Computed properties of Ti6Al2InN3 (C2/m)

Ti6Al2InN3 was built from Hf2InN (R-3m) by replacing Hf by Ti, then replacing 66.7% of the In by Al in an ordered pattern.

Method
Structure relaxed by r2SCAN in a DFT program. Relaxed separately: the hybrid HSE06 and PBEsol.

Computing times, on virtual CPUs of a shared AMD EPYC server
Method | k-points | One run
r2SCAN | 7×7×5 | 79 s on 1 CPU
PBEsol | 7×7×5 | 52 s on 1 CPU
HSE06 | 7×7×5 | 95 s on 6 CPUs
One run is the wall time to compute the 12-atom cell from scratch, at fixed geometry with those k-points, plus any analysis of its bands, orbitals and charges, which differs between methods.

HSE06 tends to make a metal's bands too wide and its moments too large, so a GGA is often nearer to measurement. The density of states is a broadened average over interpolated bands, and can be 20% or more from the value at the Fermi level itself.

Structure
The crystal is monoclinic (C2/m). Its primitive cell in extended XYZ format, in Å:
12
Lattice="-4.4992 -2.598 -0.0003 4.499 -2.5975 0.0006 -1.4989 0.8654 6.9557" pbc="T T T"
N 0 -3.464 3.478
N -2.996 -3.459 3.478
N -1.502 -0.871 3.478
Al 0 -5.195 0
Al 1.499 -2.598 0
In -1.5 -2.598 0
Ti -0.012 -0.008 4.634
Ti 1.5 -2.583 4.635
Ti -1.487 -2.605 4.629
Ti 0.013 -1.725 2.322
Ti -3.011 -1.725 2.327
Ti 3 -1.746 2.322

Stability
At 0 K, r2SCAN finds no imaginary vibration at the zone centre. Its r2SCAN energy of mixing from Ti2InN and Ti2AlN in the R-3m structure is +5 meV/atom.

Properties
Property | Method and value
Formation energy (eV/atom) | r2SCAN gives −1.209, HSE06 gives −1.172, PBEsol gives −1.211
Volume per atom (Å³) | r2SCAN gives 13.55, HSE06 gives 13.37, PBEsol gives 13.32
Bulk modulus (GPa) | PBEsol gives 158
Density of states within 0.4 eV of E_F (states/eV per atom) | r2SCAN gives 0.49, HSE06 gives 0.33, PBEsol gives 0.51
Shear modulus (GPa) | PBEsol gives 101

It has no band gap in r2SCAN, and the states at the Fermi level are mainly Ti d. It has none in HSE06 either. The machine-learned potential SevenNet-0 disagrees on the shear modulus, giving 53 GPa.